Relaxed structures: GeSi9

In GeSi9, one Ge atom in 4 was replaced by C, Al or Bi. All runs used one cell of 40 atoms, in which the atoms and the lattice relaxed.

C substituting for Ge in GeSi9 (I-4), 1 in 4, relaxed in r2SCAN (VASP):
{"group": "I-4", "cell": {"a": 12.065, "c": 10.799}, "sites": [["C", "2c", 0, 0.5, 0.25], ["Ge", "2a", 0, 0, 0], ["Ge", "2b", 0, 0, 0.5], ["Ge", "2d", 0, 0.5, 0.75], ["Si", "8g", 0.0437, 0.3712, 0.1442], ["Si", "8g", 0.0475, 0.8485, 0.3704], ["Si", "8g", 0.0509, 0.3472, 0.6219], ["Si", "8g", 0.0549, 0.8461, 0.8775], ["Si", "8g", 0.0965, 0.6954, 0.4911], ["Si", "8g", 0.097, 0.1987, 0.7513], ["Si", "8g", 0.0981, 0.6957, 0.0079], ["Si", "8g", 0.1042, 0.2075, 0.2504], ["Si", "8g", 0.2442, 0.252, 0.8804]]}

C substituting for Ge in GeSi9 (I-4), 1 in 4, relaxed in PBEsol (VASP):
{"group": "I-4", "cell": {"a": 12.051, "c": 10.788}, "sites": [["C", "2c", 0, 0.5, 0.25], ["Ge", "2a", 0, 0, 0], ["Ge", "2b", 0, 0, 0.5], ["Ge", "2d", 0, 0.5, 0.75], ["Si", "8g", 0.0436, 0.372, 0.1452], ["Si", "8g", 0.0469, 0.8484, 0.37], ["Si", "8g", 0.0511, 0.3472, 0.6219], ["Si", "8g", 0.0554, 0.846, 0.8778], ["Si", "8g", 0.0962, 0.695, 0.4904], ["Si", "8g", 0.0967, 0.1984, 0.7515], ["Si", "8g", 0.0976, 0.6954, 0.0087], ["Si", "8g", 0.1051, 0.2081, 0.2502], ["Si", "8g", 0.2435, 0.2521, 0.881]]}

Al substituting for Ge in GeSi9 (I-4), 1 in 4, relaxed in r2SCAN (VASP):
{"group": "I-4", "cell": {"a": 12.229, "c": 10.925}, "sites": [["Al", "2c", 0, 0.5, 0.25], ["Ge", "2a", 0, 0, 0], ["Ge", "2b", 0, 0, 0.5], ["Ge", "2d", 0, 0.5, 0.75], ["Si", "8g", 0.0498, 0.8482, 0.8716], ["Si", "8g", 0.0504, 0.3481, 0.6226], ["Si", "8g", 0.0509, 0.3463, 0.1207], ["Si", "8g", 0.0512, 0.8475, 0.3734], ["Si", "8g", 0.0991, 0.2001, 0.2488], ["Si", "8g", 0.1001, 0.7012, 0.999], ["Si", "8g", 0.1015, 0.2009, 0.7498], ["Si", "8g", 0.1019, 0.7004, 0.5012], ["Si", "8g", 0.2481, 0.2504, 0.374]]}

Al substituting for Ge in GeSi9 (I-4), 1 in 4, relaxed in PBEsol (VASP):
{"group": "I-4", "cell": {"a": 12.218, "c": 10.915}, "sites": [["Al", "2c", 0, 0.5, 0.25], ["Ge", "2a", 0, 0, 0], ["Ge", "2b", 0, 0, 0.5], ["Ge", "2d", 0, 0.5, 0.75], ["Si", "8g", 0.0498, 0.8484, 0.8714], ["Si", "8g", 0.0504, 0.3481, 0.6226], ["Si", "8g", 0.0508, 0.3463, 0.1204], ["Si", "8g", 0.0513, 0.8475, 0.3735], ["Si", "8g", 0.0988, 0.2001, 0.2487], ["Si", "8g", 0.1002, 0.7014, 0.9988], ["Si", "8g", 0.1016, 0.201, 0.7498], ["Si", "8g", 0.102, 0.7004, 0.5014], ["Si", "8g", 0.2478, 0.2505, 0.3738]]}

Bi substituting for Ge in GeSi9 (I-4), 1 in 4, relaxed in r2SCAN (VASP):
{"group": "I-4", "cell": {"a": 12.271, "c": 10.962}, "sites": [["Bi", "2c", 0, 0.5, 0.25], ["Ge", "2a", 0, 0, 0], ["Ge", "2b", 0, 0, 0.5], ["Ge", "2d", 0, 0.5, 0.75], ["Si", "8g", 0.0488, 0.8487, 0.8711], ["Si", "8g", 0.0503, 0.3482, 0.6235], ["Si", "8g", 0.0521, 0.848, 0.3736], ["Si", "8g", 0.055, 0.333, 0.1095], ["Si", "8g", 0.0991, 0.1973, 0.2509], ["Si", "8g", 0.1014, 0.7033, 0.5037], ["Si", "8g", 0.1017, 0.2012, 0.7494], ["Si", "8g", 0.1027, 0.7023, 0.9961], ["Si", "8g", 0.2481, 0.2509, 0.3729]]}
